Relaxed structures: MgTe

The amount of P in strained MgTe was varied, by putting it in place of one Te atom in cells of 36, 16 and 8 atoms. In each cell the atoms and the lattice normal to the strained plane relaxed.

MgTe (P63mc), under -0.75% of biaxial strain in the (0001) plane, relaxed in PBE (VASP):
{"group": "P6_3mc", "cell": {"a": 4.572, "c": 7.547}, "sites": [["Mg", "2b", "1/3", "2/3", 0.9982], ["Te", "2b", "1/3", "2/3", 0.3718]]}

P substituting for Te in MgTe (P63mc), under -0.75% of biaxial strain in the (0001) plane, 5.56% P, spin-polarized, relaxed in PBE (VASP):
{"group": "R3m", "cell": {"a": 13.716, "c": 22.415}, "sites": [["Mg", "3a", 0, 0, 0.2206], ["Mg", "3a", 0, 0, 0.5543], ["Mg", "3a", 0, 0, 0.9018], ["Mg", "9b", 0.1996, 0.0998, 0.0502], ["Mg", "9b", 0.2215, 0.4431, 0.0537], ["Mg", "9b", 0.2218, 0.1109, 0.7225], ["Mg", "18c", 0.0011, 0.3335, 0.888], ["P", "3a", 0, 0, 0.0135], ["Te", "3a", 0, 0, 0.3462], ["Te", "3a", 0, 0, 0.6797], ["Te", "9b", 0.2184, 0.1092, 0.8481], ["Te", "9b", 0.2215, 0.1108, 0.1774], ["Te", "9b", 0.2221, 0.4441, 0.1795], ["Te", "18c", 0.0034, 0.3348, 0.6803]]}

P substituting for Te in MgTe (P63mc), under -0.75% of biaxial strain in the (0001) plane, 12.5% P, spin-polarized, relaxed in PBE (VASP):
16
Lattice="2.2548 3.9774 7.3593 -2.3172 -3.9414 7.3593 9.1439 0 -0.0385" pbc="T T T"
Te 6.844 -1.328 2.734
P 2.244 -1.296 2.767
Mg 2.269 1.102 3.573
Mg 6.825 1.339 3.608
Te 4.532 -2.616 6.334
Te -0.012 -2.673 6.422
Te 2.309 1.347 6.422
Te 6.805 1.35 6.435
Mg 2.26 -1.305 7.33
Mg 6.842 -1.323 7.28
Mg 9.139 2.656 7.28
Mg 4.56 2.646 7.602
Te 2.198 -1.269 10.127
Te 6.827 -1.286 10.094
Mg 6.606 1.465 10.846
Mg 2.435 1.461 10.932
